Relaxed structures: AuInSe2

A second layer was laid on a sheet of AuInSe2, in different stackings. The atoms and the in-plane lattice relaxed, and the threefold axis kept the layers from sliding.

A sheet of AuInSe2, relaxed in PBE+D3(BJ) (VASP):
4
Lattice="4.3228 0 0 -2.1614 3.7437 0 0 0 16.8223" pbc="T T F"
Se 2.161 1.248 6.611
Au 0 2.496 6.613
In 2.161 1.248 9.241
Se 0 0 10.283

A sheet of AuInSe2, two layers, parallel, Au over Se, relaxed in PBE+D3(BJ) (VASP):
8
Lattice="4.326 0 0 -2.163 3.7464 0 0 0 24.1766" pbc="T T F"
Se 0 0 6.844
Au 2.163 1.249 6.878
In 0 0 9.467
Se 0 2.498 10.517
Au 0 2.498 13.556
Se 2.163 1.249 13.745
In 2.163 1.249 16.354
Se 0 0 17.387

A sheet of AuInSe2, two layers, turned 180°, Au over Au, relaxed in PBE+D3(BJ) (VASP):
8
Lattice="4.3199 0 0 -2.16 3.7412 0 0 0 24.1766" pbc="T T F"
Se 0 0 6.681
Au 2.16 1.247 6.697
In 0 0 9.308
Se 0 2.494 10.342
Au 2.16 1.247 13.791
Se 0 2.494 13.878
In 0 2.494 16.504
Se 0 0 17.547

A sheet of AuInSe2, two layers, turned 180°, Au over In, relaxed in PBE+D3(BJ) (VASP):
8
Lattice="4.3263 0 0 -2.1632 3.7467 0 0 0 23.4766" pbc="T T F"
Se 0 0 6.624
Au 2.163 1.249 6.649
In 0 0 9.252
Se 0 2.498 10.289
Au 0 0 13.152
Se 2.163 1.249 13.237
In 2.163 1.249 15.855
Se 0 2.498 16.89

A sheet of AuInSe2, two layers, turned 180°, Au over Se, relaxed in PBE+D3(BJ) (VASP):
8
Lattice="4.3264 0 0 -2.1632 3.7467 0 0 0 24.1766" pbc="T T F"
Se 0 0 6.84
Au 2.163 1.249 6.875
In 0 0 9.461
Se 0 2.498 10.509
Au 0 2.498 13.565
Se 0 0 13.749
In 0 0 16.358
Se 2.163 1.249 17.391
